Computed properties of W4Re3MoSn4 (Amm2)

This crystal was modelled from WMoSn (I4/mmm) by replacing 75% of the Mo by Re in an ordered pattern.

How was it computed?
r2SCAN: meta-GGA DFT (our DFT code), gave the structure
HSE06: hybrid DFT (our DFT code), at the r2SCAN geometry
PBEsol: plane-wave DFT (our DFT code), relaxed for itself

Computing times, on virtual CPUs of a shared AMD EPYC server
Method | k-points | One run
r2SCAN (our DFT code) | 7×7×7 | 3 min on 1 CPU
r2SCAN (GPAW) | 7×7×7 | not given
PBEsol (our DFT code) | 7×7×7 | 2.3 min on 1 CPU
r2SCAN+rVV10 (our DFT code) | 7×7×7 | 1.8 min on 1 CPU
HSE06 (our DFT code) | 7×7×7 | 73 s on 16 CPUs
One run is the wall time to compute the 12-atom cell from scratch, at fixed geometry with those k-points, plus any analysis of its bands, orbitals and charges, which differs between methods.

HSE06 tends to make a metal's bands too wide and its moments too large, so a GGA is often nearer to measurement. The density of states is a broadened average over interpolated bands, and can be 20% or more from the value at the Fermi level itself.

Where are the atoms?
The crystal is orthorhombic, Amm2 (No. 38), with a = 4.469 Å, b = 4.468 Å, c = 22.005 Å. Its sites are Re 2a (0, 0, 0.6458), 2b (1/2, 0, 0.1461), 2b (1/2, 0, 0.8526); Mo 2a (0, 0, 0.3551); Sn 2a (0, 0, 0.9351), 2b (1/2, 0, 0.4350), 2b (1/2, 0, 0.5654), 2a (0, 0, 0.0655); W 2a (0, 0, 0.7864), 2b (1/2, 0, 0.2865), 2b (1/2, 0, 0.7131), 2a (0, 0, 0.2135).

What does the calculation predict?
Property | r2SCAN | HSE06 | PBEsol
Formation energy (eV/atom) | 0.103 | n/a | 0.073
Volume per atom (Å³) | 18.31 | n/a | 18.10
Bulk modulus (GPa) | n/a | n/a | 172
Density of states within 0.4 eV of E_F (states/eV per atom) | 0.38 | 0.31 | 0.42
Shear modulus (GPa) | n/a | n/a | 88

It has no band gap in r2SCAN, and the states at the Fermi level are mainly Re d and W d. It has none in HSE06 either. The machine-learned potential SevenNet-l3i5 disagrees on the shear modulus, giving 37 GPa.

What is known of its stability?
At 0 K, PBEsol finds no imaginary vibration at the zone centre. In r2SCAN it is unstable against its elements.